Relaxed structures: WSi2

Biaxial strain was applied to WSi2 in the (10-10) plane. Positive strain is tensile. The atoms and the rest of the lattice relaxed, so that the only stress is the imposed one.

WSi2 (P6222), +0.75% biaxial strain in the (10-10) plane, relaxed in r2SCAN (VASP):
{"group": "C222", "cell": {"a": 4.616, "b": 7.907, "c": 6.661}, "sites": [["Si", "4h", 0, 0.1638, 0.5], ["Si", "8l", 0.2453, 0.0818, 0.1667], ["W", "2c", 0, 0.5, 0.5], ["W", "4k", 0.25, 0.25, 0.8333]]}

WSi2 (P6222), +0.75% biaxial strain in the (10-10) plane, relaxed in PBEsol (GPAW):
{"group": "C222", "cell": {"a": 4.617, "b": 7.907, "c": 6.66}, "sites": [["Si", "4g", 0, 0.1641, 0], ["Si", "8l", 0.2458, 0.0819, 0.6667], ["W", "2b", 0, 0.5, 0], ["W", "4k", 0.25, 0.25, 0.3333]]}

WSi2 (P6222), +1.5% biaxial strain in the (10-10) plane, relaxed in r2SCAN (VASP):
{"group": "C222", "cell": {"a": 4.65, "b": 7.881, "c": 6.711}, "sites": [["Si", "4g", 0, 0.1641, 0], ["Si", "8l", 0.2453, 0.0818, 0.6666], ["W", "2b", 0, 0.5, 0], ["W", "4k", 0.25, 0.25, 0.3333]]}

WSi2 (P6222), +1.5% biaxial strain in the (10-10) plane, relaxed in PBEsol (GPAW):
{"group": "C222", "cell": {"a": 4.651, "b": 7.88, "c": 6.71}, "sites": [["Si", "4h", 0, 0.1643, 0.5], ["Si", "8l", 0.2458, 0.082, 0.1666], ["W", "2c", 0, 0.5, 0.5], ["W", "4k", 0.25, 0.25, 0.8333]]}

WSi2 (P6222), +2.25% biaxial strain in the (10-10) plane, relaxed in r2SCAN (VASP):
{"group": "C222", "cell": {"a": 4.685, "b": 7.856, "c": 6.76}, "sites": [["Si", "4g", 0, 0.1643, 0], ["Si", "8l", 0.2453, 0.0818, 0.6666], ["W", "2b", 0, 0.5, 0], ["W", "4k", 0.25, 0.25, 0.3333]]}

WSi2 (P6222), +2.25% biaxial strain in the (10-10) plane, relaxed in PBEsol (GPAW):
{"group": "C222", "cell": {"a": 4.686, "b": 7.855, "c": 6.759}, "sites": [["Si", "4g", 0, 0.1645, 0], ["Si", "8l", 0.2459, 0.082, 0.6666], ["W", "2b", 0, 0.5, 0], ["W", "4k", 0.25, 0.25, 0.3332]]}

WSi2 (P6222), +2.25% biaxial strain in the (10-10) plane, other dimensions held, relaxed in r2SCAN (VASP):
{"group": "C222", "cell": {"a": 4.685, "b": 7.936, "c": 6.76}, "sites": [["Si", "4g", 0, 0.1642, 0], ["Si", "8l", 0.2454, 0.0818, 0.6666], ["W", "2b", 0, 0.5, 0], ["W", "4k", 0.25, 0.25, 0.3334]]}

WSi2 (P6222), +2.25% biaxial strain in the (10-10) plane, other dimensions held, relaxed in PBEsol (GPAW):
{"group": "C222", "cell": {"a": 4.686, "b": 7.937, "c": 6.759}, "sites": [["Si", "4g", 0, 0.1645, 0], ["Si", "8l", 0.246, 0.0819, 0.6666], ["W", "2b", 0, 0.5, 0], ["W", "4k", 0.25, 0.25, 0.3333]]}
